Relaxed structures: RbLi2InCl6

One point defect at a time was put into RbLi2InCl6: Cl vacancy; In interstitial; H interstitial. The perfect cell has 30 atoms. Its lattice was held, and the atoms relaxed.

A neutral Cl vacancy in RbLi2InCl6 (R-3), 30-atom cell, spin-polarized, relaxed in HSE06:
29
Lattice="-3.2284 1.8639 7.8504 6.4568 -3.7279 7.8504 9.6853 5.5918 0" pbc="T T T"
Cl 4.418 3.737 2.626
Cl 10.688 3.754 2.552
Li 0.068 0.234 3.794
Li 3.317 1.898 3.881
In 12.85 3.742 3.912
Li 6.435 0.043 4.053
In 6.54 3.726 4.062
Cl 11.743 1.904 5.245
Cl 5.259 -1.845 5.309
Cl 2.034 -0.093 5.332
Cl 8.658 -0.001 5.315
Cl 5.321 1.782 5.418
Cl -1.003 1.902 5.363
Rb 6.414 -3.61 7.84
Rb 9.881 1.655 7.907
Rb 3.185 1.797 7.877
Cl 7.556 1.726 10.282
Cl 10.677 3.798 10.343
Cl 7.577 -1.767 10.358
Cl 4.354 -0.018 10.425
Cl 0.964 1.831 10.364
Cl 14.056 1.93 10.401
Cl 4.317 3.656 10.365
Li 6.514 3.54 11.341
Li 12.863 3.695 11.678
In 6.459 0.005 11.796
Li 9.759 1.85 11.939
Cl 8.548 0.028 13.208
Cl 11.815 1.971 13.26

A neutral Cl vacancy in RbLi2InCl6 (R-3), 30-atom cell, spin-polarized, relaxed in PBEsol:
29
Lattice="-3.1849 1.8388 7.7677 6.3698 -3.6776 7.7677 9.5546 5.5164 0" pbc="T T T"
Cl 10.52 3.71 2.531
Cl 4.336 3.677 2.58
Li 0.05 0.212 3.754
Li 3.255 1.867 3.874
In 12.684 3.694 3.875
Li 6.342 0.038 3.962
In 6.464 3.677 4.008
Cl 11.577 1.867 5.215
Cl 5.218 -1.823 5.271
Cl 2.014 -0.054 5.289
Cl 8.533 0.026 5.263
Cl -1.02 1.859 5.31
Cl 2.078 3.696 5.319
Cl 5.266 1.749 5.378
Rb 6.326 -3.578 7.763
Rb 9.744 1.631 7.83
Rb 3.157 1.782 7.787
Cl 7.487 -1.758 10.226
Cl 7.48 1.726 10.169
Cl 0.979 1.822 10.243
Cl 4.269 3.6 10.221
Cl 10.541 3.725 10.225
Cl 4.274 -0.009 10.291
Cl 13.851 1.925 10.254
Li 6.42 3.49 11.298
Li 12.694 3.654 11.592
In 6.374 0.003 11.663
Li 9.62 1.82 11.765
Cl 11.648 1.942 13.137

A neutral Cl vacancy in RbLi2InCl6 (R-3), 30-atom cell, spin-polarized, relaxed in r2SCAN:
29
Lattice="-3.2128 1.8549 7.8342 6.4257 -3.7099 7.8342 9.6385 5.5648 0" pbc="T T T"
Cl 10.628 3.738 2.542
Cl 4.41 3.715 2.628
Li 0.052 0.214 3.784
Li 3.296 1.892 3.892
In 12.792 3.725 3.905
Li 6.397 0.041 4.014
In 6.54 3.709 4.072
Cl 11.689 1.889 5.248
Cl 5.249 -1.837 5.307
Cl 2.029 -0.075 5.328
Cl 8.604 0.008 5.304
Cl -1.02 1.884 5.348
Cl 5.309 1.776 5.419
Cl 2.081 3.735 5.359
Rb 6.386 -3.596 7.827
Rb 9.832 1.638 7.895
Rb 3.167 1.795 7.856
Cl 7.547 -1.765 10.325
Cl 7.529 1.733 10.259
Cl 0.972 1.831 10.335
Cl 4.292 3.647 10.322
Cl 10.632 3.771 10.313
Cl 4.324 -0.015 10.379
Cl 13.965 1.922 10.354
Li 6.472 3.527 11.359
Li 12.802 3.683 11.67
In 6.426 0.005 11.763
Li 9.712 1.834 11.888
Cl 11.753 1.95 13.246

A neutral In interstitial in RbLi2InCl6 (R-3), 30-atom cell, spin-polarized, relaxed in HSE06:
31
Lattice="-3.2284 1.8639 7.8504 6.4568 -3.7279 7.8504 9.6853 5.5918 0" pbc="T T T"
Cl 7.566 1.973 2.535
Cl 4.375 3.694 2.566
Li 3.228 1.85 3.788
In 6.473 3.732 3.977
Li 0.002 0.027 4.054
In 3.2 -1.846 4.19
Cl 5.451 1.839 5.283
Cl 11.78 1.735 5.421
Cl 8.575 3.719 5.389
Cl 5.358 5.503 5.381
Cl 2.11 0.165 5.485
Rb 9.639 1.453 7.838
Rb 3.515 2.173 7.799
Rb 15.829 1.954 7.855
In 0.009 -0.005 8.355
Cl 4.382 -0.021 10.241
Cl 1.166 1.934 10.166
Cl 10.755 3.627 10.217
Cl 7.523 -1.84 10.326
Cl 7.5 1.812 10.302
Cl 7.423 5.647 10.277
Cl 13.932 1.854 10.452
Li 3.207 -1.795 11.607
Li 6.495 3.71 11.645
In 6.449 -0.02 11.704
Li 3.248 1.845 11.757
Li 9.665 1.85 11.859
Cl 8.534 0.011 13.125
Cl 5.383 1.807 13.06
Cl 5.385 -1.798 13.15
Cl 2.32 0.012 13.166

A neutral In interstitial in RbLi2InCl6 (R-3), 30-atom cell, spin-polarized, relaxed in PBEsol:
31
Lattice="-3.1849 1.8388 7.7677 6.3698 -3.6776 7.7677 9.5546 5.5164 0" pbc="T T T"
Cl 4.292 3.65 2.516
Li 3.177 1.829 3.808
In 6.385 3.684 3.921
Li 0.008 0.023 4.002
In 3.154 -1.808 4.09
Cl 5.353 1.797 5.224
Cl 5.48 -1.813 5.27
Cl 11.614 1.698 5.348
Cl -1.073 1.883 5.3
Cl 2.078 3.683 5.25
Cl 8.478 3.666 5.348
Cl 5.283 5.475 5.307
Cl 2.051 0.155 5.486
Rb 3.467 2.099 7.728
Rb 9.529 1.486 7.75
Rb 15.645 1.941 7.768
In 0.006 0.009 8.191
Cl 1.137 1.91 10.028
Cl 4.304 -0.03 10.141
Cl 10.607 3.604 10.08
Cl 7.322 5.562 10.135
Cl 7.428 -1.854 10.24
Cl 7.411 1.787 10.185
Cl 13.767 1.848 10.323
Cl 4.293 3.76 10.261
Li 3.15 -1.79 11.547
In 6.362 -0.026 11.607
Li 3.209 1.81 11.601
Li 6.425 3.655 11.562
Li 9.524 1.83 11.692
Cl 5.301 1.801 12.955

A neutral In interstitial in RbLi2InCl6 (R-3), 30-atom cell, spin-polarized, relaxed in r2SCAN:
31
Lattice="-3.2128 1.8549 7.8342 6.4257 -3.7099 7.8342 9.6385 5.5648 0" pbc="T T T"
Cl 4.341 3.682 2.534
Li 3.208 1.845 3.802
In 6.442 3.713 3.944
Li 0.003 0.025 4.034
In 3.188 -1.835 4.189
Cl 5.526 -1.827 5.329
Cl 5.414 1.827 5.265
Cl 11.728 1.72 5.429
Cl 8.541 3.694 5.37
Cl 5.339 5.496 5.355
Cl 2.089 0.166 5.486
Rb 9.577 1.503 7.817
Rb 15.805 1.925 7.83
Rb 3.479 2.13 7.78
In 9.642 5.557 8.363
Cl 1.148 1.923 10.135
Cl 4.345 -0.022 10.217
Cl 10.709 3.617 10.192
Cl 7.491 -1.839 10.297
Cl 7.466 1.817 10.279
Cl 4.32 3.802 10.342
Cl 7.391 5.607 10.253
Cl 13.878 1.85 10.402
Li 3.194 -1.802 11.619
In 6.415 -0.02 11.682
Li 3.235 1.834 11.716
Li 6.463 3.692 11.655
Li 9.615 1.843 11.817
Cl 5.353 1.805 13.05
Cl 5.35 -1.798 13.134
Cl 8.502 0.008 13.108

A neutral H interstitial in RbLi2InCl6 (R-3), 30-atom cell, spin-polarized, relaxed in HSE06:
31
Lattice="-3.2284 1.8639 7.8504 6.4568 -3.7279 7.8504 9.6853 5.5918 0" pbc="T T T"
Cl 4.469 3.737 2.646
Cl 1.079 1.887 2.701
Cl 7.653 5.59 2.689
In 3.176 -1.833 3.91
Li 3.308 1.85 3.922
In 6.554 3.778 4.038
Li 6.402 -0.031 4.086
Li 9.717 1.627 4.262
Li 0.016 0.227 4.442
Cl 5.315 -1.816 5.327
Cl 8.759 3.714 5.322
Cl 5.567 1.942 5.43
Cl 2.161 3.761 5.444
Cl 8.597 -0.075 5.503
Cl 2.185 0.103 5.476
Cl 11.833 1.823 5.478
Cl 5.511 5.58 5.451
Cl -1.058 2.001 5.558
Rb 6.282 -3.288 7.909
Rb 3.291 1.901 7.94
Rb 9.699 1.87 8.001
Cl 7.324 4.879 8.761
H 6.212 4.496 9.335
Cl 1.177 1.98 10.399
Cl 10.826 3.658 10.423
Cl 4.47 3.836 10.436
Cl 4.426 -0.001 10.487
Cl 7.514 1.82 10.537
Li 3.185 -1.826 11.736
In 6.5 0.002 11.94
Li 9.779 1.928 12.032

A neutral H interstitial in RbLi2InCl6 (R-3), 30-atom cell, spin-polarized, relaxed in PBEsol:
31
Lattice="-3.1849 1.8388 7.7677 6.3698 -3.6776 7.7677 9.5546 5.5164 0" pbc="T T T"
Cl 1.083 1.842 2.639
Cl 4.387 3.695 2.598
Cl 7.559 5.533 2.643
Li 3.269 1.823 3.909
In 12.677 3.701 3.852
Li 6.332 -0.051 4.006
In 6.457 3.738 4.001
Li 9.619 1.617 4.191
Li 0.014 0.214 4.304
Cl 5.264 -1.789 5.281
Cl 8.659 3.656 5.264
Cl 8.471 -0.058 5.44
Cl 2.142 0.107 5.421
Cl 11.685 1.78 5.441
Cl 5.479 1.887 5.367
Cl 2.158 3.699 5.394
Cl 5.425 5.519 5.429
Cl -1.066 1.949 5.491
Rb 6.204 -3.265 7.815
Rb 3.251 1.852 7.84
Rb 9.56 1.862 7.897
Cl 7.207 4.882 8.872
H 6.032 4.469 9.391
Cl 4.354 0.002 10.343
Cl 1.168 1.961 10.257
Cl 10.698 3.592 10.292
Cl 4.413 3.769 10.284
Cl 7.44 1.804 10.4
Li 3.157 -1.787 11.661
In 6.417 -0.004 11.806
Li 9.648 1.892 11.86

A neutral H interstitial in RbLi2InCl6 (R-3), 30-atom cell, spin-polarized, relaxed in r2SCAN:
31
Lattice="-3.2128 1.8549 7.8342 6.4257 -3.7099 7.8342 9.6385 5.5648 0" pbc="T T T"
Cl 4.437 3.727 2.634
Cl 1.089 1.872 2.689
Cl 7.624 5.564 2.672
Li 3.298 1.846 3.944
In 12.766 3.743 3.886
In 6.52 3.764 4.038
Li 6.376 -0.032 4.06
Li 9.681 1.635 4.257
Li 0.027 0.217 4.398
Cl 5.274 -1.803 5.308
Cl 8.722 3.702 5.33
Cl 5.53 1.926 5.433
Cl 8.546 -0.072 5.504
Cl 2.18 0.1 5.486
Cl 11.792 1.817 5.492
Cl 2.159 3.742 5.452
Cl 5.476 5.567 5.455
Cl -1.063 1.974 5.55
Rb 6.25 -3.272 7.885
Rb 3.291 1.893 7.932
Rb 9.628 1.872 7.983
Cl 7.289 4.822 8.692
H 6.191 4.455 9.309
Cl 1.163 1.972 10.368
Cl 10.773 3.653 10.388
Cl 4.452 3.804 10.419
Cl 4.405 -0.003 10.451
Cl 7.49 1.823 10.517
Li 3.17 -1.806 11.735
In 6.47 -0.001 11.923
Li 9.731 1.919 11.991
